Relaxed structures: HfZr6In

One point defect at a time was put into HfZr6In: Zr vacancy (site 2 of 2); In interstitial; Ne interstitial. The perfect cell has 24 atoms. Its lattice was held, and the atoms relaxed.

A neutral Zr vacancy (site 2 of 2) in HfZr6In (P-6m2), 24-atom cell, relaxed in r2SCAN (VASP):
23
Lattice="6.405 0 5.1575 -3.2025 5.5469 5.1575 -3.2025 -5.5469 5.1575" pbc="T T T"
Hf 0.025 -0.01 0.059
Zr -1.561 0.941 2.529
Zr 0.024 -1.829 2.596
Zr 1.587 0.926 2.589
Zr 3.217 -0.065 5.137
Zr -1.629 -2.764 5.198
Hf 0.024 -0.014 5.158
Zr -1.569 2.796 5.156
In 3.236 -1.868 7.741
In -3.254 -1.819 7.736
Zr -0.009 -1.837 7.726
Zr 1.596 0.894 7.719
In 0.033 3.679 7.731
Zr -1.595 0.881 7.786
Zr -1.624 -2.754 10.275
Zr 1.61 -2.739 10.314
Zr -3.228 -0.025 10.316
Hf 0.021 -0.017 10.256
Zr 3.199 -0.039 10.317
Zr -1.538 2.794 10.336
Zr 1.596 2.776 10.315
Zr -0.074 -1.766 12.896
Zr 1.492 0.947 12.892

A neutral Zr vacancy (site 2 of 2) in HfZr6In (P-6m2), 24-atom cell, relaxed in PBEsol (VASP):
23
Lattice="6.2997 0 5.1143 -3.1499 5.4557 5.1143 -3.1499 -5.4557 5.1143" pbc="T T T"
Hf 0.026 -0.017 0.07
Zr -1.548 0.936 2.521
Zr 0.02 -1.811 2.579
Zr 1.565 0.919 2.569
Zr 3.17 -0.062 5.084
Hf 0.026 -0.015 5.114
Zr -1.548 2.748 5.112
Zr -1.595 -2.726 5.15
Zr 1.579 0.888 7.65
In -3.204 -1.787 7.671
Zr -0.013 -1.815 7.66
In 3.175 -1.832 7.675
Zr -1.585 0.873 7.708
In 0.024 3.623 7.667
Zr -1.587 -2.711 10.193
Zr 1.582 -2.71 10.214
Zr -3.161 -0.015 10.243
Hf 0.027 -0.014 10.158
Zr 3.145 -0.033 10.231
Zr 1.583 2.723 10.229
Zr -1.511 2.741 10.259
Zr -0.072 -1.725 12.783
Zr 1.457 0.925 12.789

A neutral In interstitial in HfZr6In (P-6m2), 24-atom cell, relaxed in r2SCAN (VASP):
25
Lattice="6.405 0 5.1575 -3.2025 5.5469 5.1575 -3.2025 -5.5469 5.1575" pbc="T T T"
Zr 0.081 -1.701 2.77
Zr -1.734 1.071 2.833
Zr 2.777 0.616 4.658
Zr -1.299 -2.66 5.22
Zr -3.185 -0.234 5.194
Hf -0.035 0.012 5.199
Zr 1.264 2.829 5.244
Zr 1.891 -2.629 5.346
Zr -1.734 2.931 5.336
Hf 4.72 -0.893 5.58
Zr -1.987 -4.499 7.521
Zr 1.697 0.518 7.47
In -3.208 -1.694 7.837
Zr -1.406 0.997 7.814
In 0.009 3.839 7.826
Zr 0.021 -2.009 7.99
In 3.278 -1.956 7.964
Zr 1.859 2.211 9.682
In -5.73 0.219 9.888
Hf 0.098 0.023 10.313
Zr -2.882 0.116 10.379
Zr 1.848 -3.048 10.487
Zr 1.79 1.238 12.575
Zr 0.106 -1.743 12.726
Zr -1.442 0.898 12.974

A neutral In interstitial in HfZr6In (P-6m2), 24-atom cell, relaxed in PBEsol (VASP):
25
Lattice="6.2997 0 5.1143 -3.1499 5.4557 5.1143 -3.1499 -5.4557 5.1143" pbc="T T T"
Zr 1.178 0.848 2.254
Zr -1.716 1.165 2.874
Zr 0.094 -1.818 2.998
Zr 2.773 0.286 4.627
Zr -3.146 -0.2 5.147
Hf -0.072 0.069 5.121
Zr 1.258 2.721 5.126
Zr -1.88 2.912 5.317
Zr -1.239 -2.615 5.443
Zr 1.934 -2.593 5.385
Hf 4.918 -0.832 5.844
Zr 1.771 0.53 7.321
In -0.068 3.757 7.542
Zr 1.569 -4.523 7.706
Zr -1.299 0.912 7.7
In -3.18 -1.681 7.754
In 3.247 -1.983 8.02
Zr 0.114 -1.936 8.073
Zr 1.65 2.319 9.446
In -5.624 0.378 9.559
Zr -2.844 0.119 10.165
Hf 0.072 0.075 10.238
Zr 1.74 -3.08 10.479
Zr 1.86 1.332 12.26
Zr 0.039 -1.617 12.603

A neutral Ne interstitial in HfZr6In (P-6m2), 24-atom cell, relaxed in r2SCAN (VASP):
{"group": "R3", "cell": {"a": 11.094, "c": 15.473}, "sites": [["Hf", "9b", 0.0077, 0.3362, 0.3379], ["In", "9b", 0.0032, 0.6614, 0.4941], ["Ne", "3a", 0, 0, 0.7536], ["Zr", "9b", 0.0034, 0.8342, 0.997], ["Zr", "9b", 0.0041, 0.8162, 0.6548], ["Zr", "9b", 0.0073, 0.1735, 0.1709], ["Zr", "9b", 0.1467, 0.4755, 0.5097], ["Zr", "9b", 0.1661, 0.6723, 0.9971], ["Zr", "9b", 0.1674, 0.4963, 0.1708]]}

A neutral Ne interstitial in HfZr6In (P-6m2), 24-atom cell, relaxed in PBEsol (VASP):
{"group": "R3", "cell": {"a": 10.911, "c": 15.343}, "sites": [["Hf", "9b", 0.0082, 0.3364, 0.672], ["In", "9b", 0.0036, 0.6606, 0.827], ["Ne", "3a", 0, 0, 0.0874], ["Zr", "9b", 0.0036, 0.8355, 0.3303], ["Zr", "9b", 0.0044, 0.8155, 0.9872], ["Zr", "9b", 0.0085, 0.1728, 0.5038], ["Zr", "9b", 0.1452, 0.4731, 0.8434], ["Zr", "9b", 0.167, 0.6726, 0.3311], ["Zr", "9b", 0.1692, 0.4972, 0.5038]]}
